Relaxed structures: TaIrSi

In TaIrSi, every Si atom was replaced by Ge or Sn. Each began in the structure of TaIrSi, and the atoms and the lattice relaxed within its symmetry.

TaIrSi (F-43m), relaxed in AM05 (ABINIT):
{"group": "F-43m", "cell": {"a": 5.889}, "sites": [["Ir", "4c", 0.25, 0.25, 0.25], ["Si", "4b", 0, 0, 0.5], ["Ta", "4a", 0, 0, 0]]}

TaIrGe (F-43m), relaxed in AM05 (ABINIT):
{"group": "F-43m", "cell": {"a": 5.956}, "sites": [["Ge", "4b", 0, 0, 0.5], ["Ir", "4c", 0.25, 0.25, 0.25], ["Ta", "4a", 0, 0, 0]]}

TaIrGe (F-43m), relaxed in HSE06 (VASP):
{"group": "F-43m", "cell": {"a": 5.97}, "sites": [["Ge", "4b", 0, 0, 0.5], ["Ir", "4c", 0.25, 0.25, 0.25], ["Ta", "4a", 0, 0, 0]]}

TaIrSn (F-43m), relaxed in AM05 (ABINIT):
{"group": "F-43m", "cell": {"a": 6.159}, "sites": [["Ir", "4c", 0.25, 0.25, 0.25], ["Sn", "4b", 0, 0, 0.5], ["Ta", "4a", 0, 0, 0]]}

TaIrSn (F-43m), relaxed in HSE06 (VASP):
{"group": "F-43m", "cell": {"a": 6.174}, "sites": [["Ir", "4c", 0.25, 0.25, 0.25], ["Sn", "4b", 0, 0, 0.5], ["Ta", "4a", 0, 0, 0]]}

TaIrGe (F-43m), held on the lattice of TaIrSi, relaxed in AM05 (ABINIT):
{"group": "F-43m", "cell": {"a": 5.889}, "sites": [["Ge", "4b", 0, 0, 0.5], ["Ir", "4c", 0.25, 0.25, 0.25], ["Ta", "4a", 0, 0, 0]]}

TaIrGe (F-43m), held on the lattice of TaIrSi, relaxed in HSE06 (VASP):
{"group": "F-43m", "cell": {"a": 5.9}, "sites": [["Ge", "4b", 0, 0, 0.5], ["Ir", "4c", 0.25, 0.25, 0.25], ["Ta", "4a", 0, 0, 0]]}
